Relaxed structures: Sr2RhZn

Films of Sr2RhZn with (11-20) faces were cut to different thicknesses. Each has the bulk's composition, and bare surfaces. The in-plane lattice was held at the bulk's, and all atoms relaxed.

Sr2RhZn (R3m), relaxed in r2SCAN+D3(BJ):
{"group": "R3m", "cell": {"a": 4.313, "c": 23.575}, "sites": [["Rh", "3a", 0, 0, 0.5815], ["Sr", "3a", 0, 0, 0.8292], ["Sr", "3a", 0, 0, 0.9998], ["Zn", "3a", 0, 0, 0.2478]]}

The (11-20) surface of Sr2RhZn (R3m), 4.3 Å film, relaxed in r2SCAN:
8
Lattice="8.3952 0.0611 0 -2.2895 7.1492 0 0 0 15.1557" pbc="T T F"
Zn 4.292 6.139 6.024
Sr 3.583 1.943 6.518
Sr 7.294 3.18 6.518
Rh 6.01 0.775 7.58
Rh 4.865 4.35 7.576
Sr 2.438 5.518 8.638
Sr 6.149 6.754 8.638
Zn 5.437 2.564 9.131

The (11-20) surface of Sr2RhZn (R3m), 4.3 Å film, relaxed in PBEsol:
8
Lattice="8.1616 0.0001 0 -2.2775 7.1115 0 0 0 15.1557" pbc="T T F"
Zn 4.13 6.058 6.013
Sr 3.44 1.894 6.538
Sr 7.096 3.116 6.537
Rh 5.838 0.726 7.576
Rh 4.699 4.282 7.579
Sr 2.301 5.449 8.618
Sr 5.957 6.671 8.618
Zn 5.269 2.503 9.143

The (11-20) surface of Sr2RhZn (R3m), 4.3 Å film, relaxed in r2SCAN+D3(BJ):
8
Lattice="8.2455 0.0258 0 -2.2785 7.1147 0 0 0 15.1557" pbc="T T F"
Zn 4.192 6.08 6.019
Sr 3.484 1.899 6.503
Sr 7.175 3.15 6.501
Rh 5.9 0.745 7.576
Rh 4.761 4.303 7.579
Sr 2.345 5.457 8.653
Sr 6.036 6.708 8.654
Zn 5.331 2.523 9.137

The (11-20) surface of Sr2RhZn (R3m), 6.5 Å film, relaxed in r2SCAN:
12
Lattice="8.3952 0.0611 0 -2.2895 7.1492 0 0 0 17.3114" pbc="T T F"
Sr 3.469 2.295 6.52
Sr 7.184 3.504 6.51
Zn 4.493 5.494 6.515
Rh 6.032 0.705 6.558
Sr 8.32 0.091 8.656
Zn 5.684 1.787 8.656
Rh 4.93 4.254 8.656
Sr 2.246 5.986 8.656
Rh 6.032 0.705 10.753
Sr 3.469 2.295 10.791
Sr 7.184 3.504 10.802
Zn 4.493 5.494 10.796

The (11-20) surface of Sr2RhZn (R3m), 6.5 Å film, relaxed in PBEsol:
12
Lattice="8.1616 0.0001 0 -2.2775 7.1115 0 0 0 17.3114" pbc="T T F"
Sr 3.335 2.236 6.541
Sr 6.984 3.435 6.535
Zn 4.325 5.413 6.5
Rh 5.864 0.66 6.567
Sr 8.09 0.03 8.656
Zn 5.511 1.747 8.656
Rh 4.757 4.188 8.656
Sr 2.136 5.926 8.656
Rh 5.864 0.66 10.744
Sr 3.335 2.236 10.771
Sr 6.984 3.435 10.777
Zn 4.325 5.413 10.811

The (11-20) surface of Sr2RhZn (R3m), 6.5 Å film, relaxed in r2SCAN+D3(BJ):
12
Lattice="8.2455 0.0258 0 -2.2785 7.1147 0 0 0 17.3114" pbc="T T F"
Sr 3.371 2.247 6.506
Sr 7.072 3.472 6.506
Zn 4.385 5.436 6.504
Rh 5.926 0.68 6.556
Sr 8.195 0.062 8.656
Zn 5.573 1.757 8.656
Rh 4.822 4.214 8.656
Sr 2.155 5.923 8.656
Rh 5.926 0.68 10.755
Sr 3.371 2.247 10.805
Sr 7.072 3.472 10.805
Zn 4.385 5.436 10.808

The (11-20) surface of Sr2RhZn (R3m), 8.6 Å film, relaxed in r2SCAN:
16
Lattice="8.3952 0.0611 0 -2.2895 7.1492 0 0 0 19.4671" pbc="T T F"
Zn 4.454 5.601 6.447
Sr 3.464 2.262 6.549
Sr 7.227 3.489 6.561
Rh 6.017 0.789 6.791
Rh 4.948 4.119 8.365
Sr 8.378 0.085 8.594
Sr 2.188 5.954 8.597
Zn 5.681 1.776 8.956
Zn 4.536 5.35 10.511
Sr 3.333 2.379 10.87
Sr 7.233 3.66 10.873
Rh 6.093 0.544 11.102
Rh 4.872 4.364 12.677
Sr 2.319 5.837 12.919
Sr 6.083 7.064 12.906
Zn 5.598 2.026 13.02

The (11-20) surface of Sr2RhZn (R3m), 8.6 Å film, relaxed in PBEsol:
16
Lattice="8.1616 0.0001 0 -2.2775 7.1115 0 0 0 19.4671" pbc="T T F"
Zn 4.284 5.519 6.431
Sr 3.33 2.206 6.574
Sr 7.026 3.42 6.592
Rh 5.85 0.741 6.79
Rh 4.778 4.056 8.368
Sr 8.148 0.023 8.597
Sr 2.079 5.898 8.602
Zn 5.511 1.723 8.956
Zn 4.372 5.279 10.512
Sr 3.218 2.342 10.865
Sr 7.01 3.579 10.871
Rh 5.916 0.5 11.1
Rh 4.711 4.297 12.677
Sr 2.192 5.762 12.893
Sr 5.888 6.976 12.875
Zn 5.423 1.963 13.036

The (11-20) surface of Sr2RhZn (R3m), 8.6 Å film, relaxed in r2SCAN+D3(BJ):
16
Lattice="8.2455 0.0258 0 -2.2785 7.1147 0 0 0 19.4671" pbc="T T F"
Zn 4.345 5.543 6.436
Sr 3.368 2.218 6.535
Sr 7.114 3.457 6.556
Rh 5.912 0.763 6.785
Rh 4.84 4.078 8.366
Sr 0.005 0.029 8.598
Sr 2.101 5.896 8.603
Zn 5.572 1.741 8.95
Zn 4.432 5.298 10.517
Sr 3.24 2.339 10.864
Sr -1.134 3.586 10.869
Rh 5.979 0.521 11.101
Rh 4.772 4.32 12.682
Sr 2.229 5.775 12.933
Sr 5.975 7.014 12.911
Zn 5.484 1.985 13.031
